Relaxed structures: Ta2Sn3SSe9

One point defect at a time was put into Ta2Sn3SSe9: Se vacancy (site 1 of 9); Se vacancy (site 5 of 9); Se vacancy (site 9 of 9). The perfect cell has 30 atoms. Its lattice was held, and the atoms relaxed.

Ta2Sn3SSe9 (P1), relaxed in r2SCAN+D3(BJ):
30
Lattice="-6.9882 1.8527 0.1882 0 7.4109 0 0.6798 3.7055 -14.8179" pbc="T T T"
Sn 0.644 3.705 -14.778
Sn 0.644 7.411 -14.778
Se -1.764 7.411 -13.51
Se -1.764 11.116 -13.51
Se -5.391 7.411 -12.876
Se -5.391 11.116 -12.876
Sn -0.79 5.558 -11.822
Sn -0.79 9.264 -11.822
S -3.122 5.558 -10.469
S -3.122 9.264 -10.469
Se -0.102 3.706 -10.062
Se -0.102 7.411 -10.062
Ta -2.616 3.703 -8.91
Ta -2.616 7.409 -8.91
Se -4.79 3.705 -7.842
Se -4.79 7.411 -7.842
Se -1.562 5.559 -7.357
Se -1.562 9.264 -7.357
Sn -3.934 5.558 -5.853
Sn -3.934 9.264 -5.853
Se -6.334 5.558 -4.283
Se -6.334 9.263 -4.283
Se -3.095 3.706 -3.863
Se -3.095 7.411 -3.863
Ta -5.274 3.708 -2.796
Ta -5.274 7.413 -2.796
Se -0.756 1.852 -1.722
Se -0.756 5.558 -1.722
Se -4.594 1.852 -1.083
Se -4.594 5.558 -1.083

Ta2Sn3SSe9 (P1), relaxed in rVV10:
30
Lattice="-6.9764 1.8862 0.3011 0 7.5447 0 0.9113 3.7723 -15.0721" pbc="T T T"
Sn 0.885 3.772 -15.038
Sn 0.885 7.545 -15.038
Se -1.595 7.545 -13.738
Se -1.595 11.317 -13.738
Se -5.11 7.545 -12.965
Se -5.11 11.317 -12.965
Sn -0.574 5.658 -12.013
Sn -0.574 9.431 -12.013
S -3.006 5.658 -10.567
S -3.006 9.431 -10.567
Se 0.066 3.772 -10.186
Se 0.066 7.544 -10.186
Ta -2.505 3.772 -9.017
Ta -2.505 7.544 -9.017
Se -4.716 3.772 -7.943
Se -4.716 7.545 -7.943
Se -1.397 5.658 -7.448
Se -1.397 9.431 -7.448
Sn -3.822 5.659 -5.892
Sn -3.822 9.431 -5.892
Se -6.308 5.659 -4.265
Se -6.308 9.431 -4.265
Se -2.977 3.772 -3.803
Se -2.977 7.545 -3.803
Ta -5.21 3.773 -2.781
Ta -5.21 7.545 -2.781
Se -0.75 1.886 -1.781
Se -0.75 5.659 -1.781
Se -4.525 1.886 -1.033
Se -4.525 5.659 -1.033

A neutral Se vacancy (site 1 of 9) in Ta2Sn3SSe9 (P1), 30-atom cell, relaxed in r2SCAN+D3(BJ):
29
Lattice="-6.9882 1.8527 0.1882 0 7.4109 0 0.6798 3.7055 -14.8179" pbc="T T T"
Sn 0.505 7.415 -14.647
Sn -6.23 5.555 -14.532
Se -1.819 7.431 -13.487
Se -1.694 11.111 -13.506
Se -5.342 7.453 -12.86
Se -5.335 11.077 -12.853
Sn -0.778 5.549 -11.779
Sn -0.776 9.286 -11.752
S -3.062 5.559 -10.464
S -3.062 9.261 -10.446
Se -0.031 7.4 -10.06
Se -0.001 3.732 -10.038
Ta -2.548 3.696 -8.909
Ta -2.521 7.372 -8.857
Se -4.681 3.668 -7.816
Se -4.683 7.442 -7.811
Se -1.381 9.277 -7.424
Se -1.571 5.554 -7.277
Sn -3.638 9.27 -5.834
Sn -3.986 5.562 -5.725
Se -6.399 9.255 -4.872
Se -6.432 5.561 -4.164
Se -3.302 3.755 -3.686
Se -3.281 7.363 -3.687
Ta -5.641 3.35 -3.06
Ta -5.628 7.761 -3.058
Se -0.713 1.856 -1.699
Se -0.699 5.553 -1.699
Se -4.662 1.855 -1.174

A neutral Se vacancy (site 1 of 9) in Ta2Sn3SSe9 (P1), 30-atom cell, relaxed in rVV10:
29
Lattice="-6.9764 1.8862 0.3011 0 7.5447 0 0.9113 3.7723 -15.0721" pbc="T T T"
Sn 0.815 7.545 -14.88
Sn -5.962 5.657 -14.673
Se -1.63 7.579 -13.763
Se -1.544 11.316 -13.766
Se -5.055 7.551 -12.907
Se -5.041 11.307 -12.908
Sn -0.598 5.663 -11.988
Sn -0.575 9.47 -11.965
S -2.971 9.415 -10.569
S -2.951 5.659 -10.548
Se 0.118 7.547 -10.182
Se 0.141 3.822 -10.149
Ta -2.441 3.661 -9.085
Ta -2.356 7.414 -8.913
Se -4.581 3.714 -7.892
Se -4.586 7.583 -7.894
Se -1.2 9.477 -7.53
Se -1.383 5.674 -7.339
Sn -3.488 9.451 -5.854
Sn -3.872 5.678 -5.793
Se -6.378 9.426 -4.862
Se -6.407 5.671 -4.16
Se -3.229 3.867 -3.587
Se -3.199 7.467 -3.588
Ta -5.612 3.452 -3.056
Ta -5.593 7.878 -3.048
Se -0.694 1.893 -1.778
Se -0.662 5.648 -1.77
Se -4.605 1.901 -1.157

A neutral Se vacancy (site 5 of 9) in Ta2Sn3SSe9 (P1), 30-atom cell, relaxed in r2SCAN+D3(BJ) (doubtful: the result may have an error that comes from the set-up or the analysis):
29
Lattice="-6.9882 1.8527 0.1882 0 7.4109 0 0.6798 3.7055 -14.8179" pbc="T T T"
Sn 0.626 3.734 -14.81
Sn 0.664 7.44 -14.777
Se -1.82 11.114 -13.589
Se -1.775 7.408 -13.525
Se -5.397 7.415 -12.902
Se -5.366 11.156 -12.913
Sn -0.865 5.521 -11.879
Sn -0.821 9.304 -11.882
S -3.011 5.637 -10.209
S -2.973 9.162 -10.214
Se -0.053 3.73 -10.006
Se 0.221 7.382 -10.017
Ta -1.922 7.392 -8.972
Ta -2.258 3.696 -8.671
Se -4.646 3.723 -7.876
Se -1.511 5.591 -7.106
Se -1.513 9.204 -7.104
Sn -4.121 5.649 -5.902
Sn -4.113 9.2 -5.925
Se -6.547 9.23 -4.362
Se -6.494 5.645 -4.326
Se -3.333 3.702 -4.17
Se -3.204 7.418 -3.838
Ta -5.607 3.581 -2.964
Ta -5.352 7.288 -2.728
Se -0.847 1.909 -1.77
Se -0.803 5.567 -1.745
Se -4.658 1.949 -1.226
Se -4.608 5.527 -1.151

A neutral Se vacancy (site 5 of 9) in Ta2Sn3SSe9 (P1), 30-atom cell, relaxed in rVV10 (doubtful: the result may have an error that comes from the set-up or the analysis):
29
Lattice="-6.9764 1.8862 0.3011 0 7.5447 0 0.9113 3.7723 -15.0721" pbc="T T T"
Sn -6.053 9.467 -14.723
Se -1.644 11.312 -13.865
Se -1.606 7.529 -13.804
Se -5.1 7.545 -12.99
Se -5.068 11.362 -13.004
Sn -0.667 5.615 -12.1
Sn -0.631 9.465 -12.091
S -2.928 5.749 -10.289
S -2.882 9.329 -10.287
Se 0.099 3.81 -10.083
Se 0.381 7.485 -10.096
Ta -1.819 7.511 -9.105
Ta -2.129 3.75 -8.772
Se -4.579 3.799 -7.964
Se -1.39 5.705 -7.179
Se -1.366 9.382 -7.181
Sn -4.017 9.381 -5.975
Sn -4.063 5.755 -5.946
Se -6.521 9.396 -4.356
Se -6.469 5.753 -4.28
Se -3.233 3.781 -4.154
Se -3.09 7.557 -3.815
Ta -5.552 3.62 -2.97
Ta -5.252 7.392 -2.665
Se -0.817 1.958 -1.837
Se -0.77 5.668 -1.814
Se -4.569 1.996 -1.191
Se -4.494 5.629 -1.088
Sn -0.033 0.031 0.003

A neutral Se vacancy (site 9 of 9) in Ta2Sn3SSe9 (P1), 30-atom cell, relaxed in r2SCAN+D3(BJ):
29
Lattice="-6.9882 1.8527 0.1882 0 7.4109 0 0.6798 3.7055 -14.8179" pbc="T T T"
Sn -6.222 9.034 -14.342
Se -1.762 7.353 -13.556
Se -1.96 11.087 -13.424
Se -5.484 6.99 -12.976
Se -5.469 10.997 -12.852
Sn -0.857 5.457 -11.824
Sn -0.863 9.214 -11.843
S -3.18 5.524 -10.453
S -3.179 9.273 -10.474
Se -0.133 3.631 -10.054
Se -0.154 7.336 -10.099
Ta -2.675 7.482 -8.993
Ta -2.58 3.788 -8.847
Se -4.817 7.449 -7.882
Se -4.795 3.757 -7.796
Se -1.562 5.542 -7.359
Se -1.555 9.205 -7.384
Sn -3.931 5.62 -5.851
Sn -3.911 9.318 -5.918
Se -6.222 5.825 -4.178
Se -6.279 9.321 -4.163
Se -3.076 3.783 -3.936
Se -2.873 7.449 -3.824
Ta -5.221 3.7 -2.75
Ta -4.956 7.486 -2.741
Se -0.683 2.183 -1.82
Se -4.496 1.993 -1.077
Se -4.568 5.702 -1.01
Sn -0.381 7.187 -0.256

A neutral Se vacancy (site 9 of 9) in Ta2Sn3SSe9 (P1), 30-atom cell, relaxed in rVV10:
29
Lattice="-6.9764 1.8862 0.3011 0 7.5447 0 0.9113 3.7723 -15.0721" pbc="T T T"
Sn -5.969 9.201 -14.474
Se -1.596 7.475 -13.796
Se -1.829 11.299 -13.627
Se -5.215 7.101 -13.088
Se -5.226 11.228 -12.951
Sn -0.645 5.549 -12.007
Sn -0.685 9.37 -12.04
S -3.093 9.435 -10.606
S -3.031 5.609 -10.538
Se 0.052 3.676 -10.179
Se 0.025 7.471 -10.224
Ta -2.558 7.67 -9.162
Ta -2.366 3.921 -8.878
Se -4.718 7.59 -8.001
Se -4.659 3.811 -7.88
Se -1.354 9.333 -7.502
Se -1.351 5.621 -7.389
Sn -3.862 5.728 -5.899
Sn -3.743 9.48 -5.947
Se -6.207 5.942 -4.16
Se -6.241 9.468 -4.206
Se -2.997 3.872 -3.881
Se -2.732 7.563 -3.719
Ta -5.223 3.73 -2.786
Ta -4.876 7.6 -2.694
Se -0.695 2.252 -1.887
Se -4.483 2.031 -1.034
Se -4.501 5.805 -0.954
Sn -0.444 7.328 -0.279
